Relaxed structures: HfZrSe4

Films of HfZrSe4 with (100) faces were cut to different thicknesses. Each has the bulk's composition, and bare surfaces. The in-plane lattice was held at the bulk's, and all atoms relaxed.

HfZrSe4 (I-4m2), relaxed in PBEsol (Quantum ESPRESSO):
{"group": "I-4m2", "cell": {"a": 5.278, "c": 10.946}, "sites": [["Hf", "2a", 0, 0, 0], ["Se", "4e", 0, 0, 0.2405], ["Se", "4f", 0, 0.5, 0.0075], ["Zr", "2c", 0, 0.5, 0.25]]}

The (100) surface of HfZrSe4 (I-4m2), 5.3 Å film, relaxed in PBEsol (Quantum ESPRESSO):
12
Lattice="10.9466 0 0 0 5.2775 0 0 0 15.6356" pbc="T T F"
Se 5.646 0 6.129
Se 8.035 2.639 6.194
Se 2.931 2.639 6.321
Se 10.756 0 6.41
Zr 8.203 0 6.847
Hf 5.478 2.639 6.762
Zr 2.73 2.639 8.788
Hf 0.004 0 8.873
Se 5.283 2.639 9.225
Se 8.405 0 9.314
Se 2.562 0 9.442
Se 0.173 2.639 9.507

The (100) surface of HfZrSe4 (I-4m2), 10.5 Å film, relaxed in PBEsol (Quantum ESPRESSO):
24
Lattice="10.9466 0 0 0 5.2775 0 0 0 20.9067" pbc="T T F"
Se 5.669 0 6.088
Se 8.006 2.639 6.065
Se 2.987 2.639 6.327
Se 10.726 0 6.38
Zr 8.229 0 6.783
Hf 5.482 2.639 6.755
Zr 2.672 2.639 8.847
Hf 0.045 0 8.911
Se 2.632 0 9.128
Se 0.074 2.639 9.157
Se 5.352 2.639 9.225
Se 8.33 0 9.255
Se 5.547 0 11.749
Se 10.826 0 11.682
Se 2.857 2.639 11.651
Se 8.106 2.639 11.779
Hf 5.519 2.639 11.996
Zr 8.146 0 12.06
Zr 2.756 2.639 14.124
Hf 0.008 0 14.151
Se 5.253 2.639 14.526
Se 8.461 0 14.579
Se 2.533 0 14.842
Se 0.196 2.639 14.818
